Relaxed structures: FeSi2

Hydrostatic pressure was applied to FeSi2. The atoms and the lattice relaxed at each pressure.

FeSi2 (Cmce), relaxed in r2SCAN+rVV10:
{"group": "Cmce", "cell": {"a": 9.795, "b": 7.695, "c": 7.743}, "sites": [["Fe", "8d", 0.2166, 0, 0], ["Fe", "8f", 0, 0.1929, 0.1875], ["Si", "16g", 0.1267, 0.0446, 0.7269], ["Si", "16g", 0.1283, 0.2264, 0.4503]]}

FeSi2 (Cmce), at 2 GPa, relaxed in HSE06:
{"group": "Cmce", "cell": {"a": 9.742, "b": 7.631, "c": 7.703}, "sites": [["Fe", "8d", 0.2158, 0, 0], ["Fe", "8f", 0, 0.1927, 0.1848], ["Si", "16g", 0.1269, 0.0441, 0.727], ["Si", "16g", 0.1285, 0.2267, 0.4492]]}

FeSi2 (Cmce), at 2 GPa, relaxed in PBEsol:
{"group": "Cmce", "cell": {"a": 9.744, "b": 7.686, "c": 7.719}, "sites": [["Fe", "8d", 0.2157, 0, 0], ["Fe", "8f", 0, 0.1918, 0.187], ["Si", "16g", 0.1265, 0.0452, 0.7263], ["Si", "16g", 0.1285, 0.2261, 0.4494]]}

FeSi2 (Cmce), at 2 GPa, relaxed in r2SCAN:
{"group": "Cmce", "cell": {"a": 9.777, "b": 7.682, "c": 7.73}, "sites": [["Fe", "8d", 0.2165, 0, 0], ["Fe", "8f", 0, 0.1928, 0.1875], ["Si", "16g", 0.1267, 0.0447, 0.7268], ["Si", "16g", 0.1283, 0.2264, 0.4503]]}

FeSi2 (Cmce), at 2 GPa, relaxed in r2SCAN+rVV10:
{"group": "Cmce", "cell": {"a": 9.757, "b": 7.673, "c": 7.719}, "sites": [["Fe", "8d", 0.2163, 0, 0], ["Fe", "8f", 0, 0.1926, 0.1872], ["Si", "16g", 0.1266, 0.0448, 0.7267], ["Si", "16g", 0.1284, 0.2263, 0.45]]}

FeSi2 (Cmce), at 4 GPa, relaxed in HSE06:
{"group": "Cmce", "cell": {"a": 9.707, "b": 7.611, "c": 7.68}, "sites": [["Fe", "8d", 0.2156, 0, 0], ["Fe", "8f", 0, 0.1924, 0.1846], ["Si", "16g", 0.1269, 0.0444, 0.7267], ["Si", "16g", 0.1285, 0.2266, 0.4489]]}

FeSi2 (Cmce), at 4 GPa, relaxed in PBEsol:
{"group": "Cmce", "cell": {"a": 9.707, "b": 7.665, "c": 7.696}, "sites": [["Fe", "8d", 0.2154, 0, 0], ["Fe", "8f", 0, 0.1915, 0.1867], ["Si", "16g", 0.1265, 0.0455, 0.7261], ["Si", "16g", 0.1286, 0.226, 0.449]]}

FeSi2 (Cmce), at 4 GPa, relaxed in r2SCAN:
{"group": "Cmce", "cell": {"a": 9.74, "b": 7.661, "c": 7.706}, "sites": [["Fe", "8d", 0.2162, 0, 0], ["Fe", "8f", 0, 0.1925, 0.1872], ["Si", "16g", 0.1266, 0.0449, 0.7266], ["Si", "16g", 0.1284, 0.2263, 0.4499]]}

FeSi2 (Cmce), at 4 GPa, relaxed in r2SCAN+rVV10:
{"group": "Cmce", "cell": {"a": 9.722, "b": 7.652, "c": 7.695}, "sites": [["Fe", "8d", 0.216, 0, 0], ["Fe", "8f", 0, 0.1922, 0.1869], ["Si", "16g", 0.1266, 0.0451, 0.7264], ["Si", "16g", 0.1285, 0.2262, 0.4496]]}

FeSi2 (Cmce), at 6 GPa, relaxed in HSE06:
{"group": "Cmce", "cell": {"a": 9.673, "b": 7.592, "c": 7.657}, "sites": [["Fe", "8d", 0.2154, 0, 0], ["Fe", "8f", 0, 0.1921, 0.1844], ["Si", "16g", 0.1268, 0.0446, 0.7265], ["Si", "16g", 0.1286, 0.2265, 0.4486]]}

FeSi2 (Cmce), at 6 GPa, relaxed in PBEsol:
{"group": "Cmce", "cell": {"a": 9.672, "b": 7.645, "c": 7.673}, "sites": [["Fe", "8d", 0.2151, 0, 0], ["Fe", "8f", 0, 0.1912, 0.1863], ["Si", "16g", 0.1265, 0.0458, 0.7259], ["Si", "16g", 0.1287, 0.2258, 0.4486]]}

FeSi2 (Cmce), at 6 GPa, relaxed in r2SCAN:
{"group": "Cmce", "cell": {"a": 9.705, "b": 7.641, "c": 7.683}, "sites": [["Fe", "8d", 0.216, 0, 0], ["Fe", "8f", 0, 0.1922, 0.1869], ["Si", "16g", 0.1266, 0.0452, 0.7264], ["Si", "16g", 0.1285, 0.2261, 0.4496]]}

FeSi2 (Cmce), at 6 GPa, relaxed in r2SCAN+rVV10:
{"group": "Cmce", "cell": {"a": 9.687, "b": 7.632, "c": 7.673}, "sites": [["Fe", "8d", 0.2157, 0, 0], ["Fe", "8f", 0, 0.1919, 0.1866], ["Si", "16g", 0.1266, 0.0453, 0.7262], ["Si", "16g", 0.1285, 0.2261, 0.4493]]}
